Relaxed structures: Mo2SSe3

The amount of In in strained Mo2SSe3 was varied, by putting it in place of one Mo atom (next to 6 Se) in cells of 24 and 12 atoms. In each cell the atoms and the lattice normal to the strained plane relaxed.

Mo2SSe3 (P3m1), under -0.75% of biaxial strain in the (0001) plane, relaxed in PBE+D3(BJ) (VASP):
{"group": "P3m1", "cell": {"a": 3.221, "c": 12.595}, "sites": [["Mo", "1a", 0, 0, 0.2525], ["Mo", "1c", "2/3", "1/3", 0.7426], ["S", "1a", 0, 0, 0.6214], ["Se", "1a", 0, 0, 0.8783], ["Se", "1c", "2/3", "1/3", 0.1179], ["Se", "1c", "2/3", "1/3", 0.3873]]}

In substituting for Mo (next to 6 Se) in Mo2SSe3 (P3m1), under -0.75% of biaxial strain in the (0001) plane, 12.5% In, spin-polarized, relaxed in PBE+D3(BJ) (VASP):
{"group": "P3m1", "cell": {"a": 6.442, "c": 12.804}, "sites": [["In", "1c", "2/3", "1/3", 0.2535], ["Mo", "1a", 0, 0, 0.7423], ["Mo", "3d", 0.0002, 0.5001, 0.7426], ["Mo", "3d", 0.1684, 0.3368, 0.2525], ["S", "1c", "2/3", "1/3", 0.6235], ["S", "3d", 0.1664, 0.3329, 0.6233], ["Se", "1a", 0, 0, 0.1227], ["Se", "1a", 0, 0, 0.3824], ["Se", "1c", "2/3", "1/3", 0.8761], ["Se", "3d", 0.0221, 0.511, 0.1089], ["Se", "3d", 0.024, 0.512, 0.3965], ["Se", "3d", 0.1662, 0.3325, 0.8761]]}

In substituting for Mo (next to 6 Se) in Mo2SSe3 (P3m1), under -0.75% of biaxial strain in the (0001) plane, 25% In, relaxed in PBE+D3(BJ) (VASP):
12
Lattice="1.6105 -2.7895 0 1.6105 2.7895 0 0 0 26.0121" pbc="T T T"
Se 1.611 -0.93 1.235
In 0 0 3.293
Se 1.611 -0.93 5.342
S 0 0 8.338
Mo 1.611 -0.93 9.862
Se 0 0 11.573
Se 1.611 -0.93 14.592
Mo 0 0 16.287
Se 1.611 -0.93 17.985
S 0 0 20.934
Mo 1.611 -0.93 22.461
Se 0 0 24.17
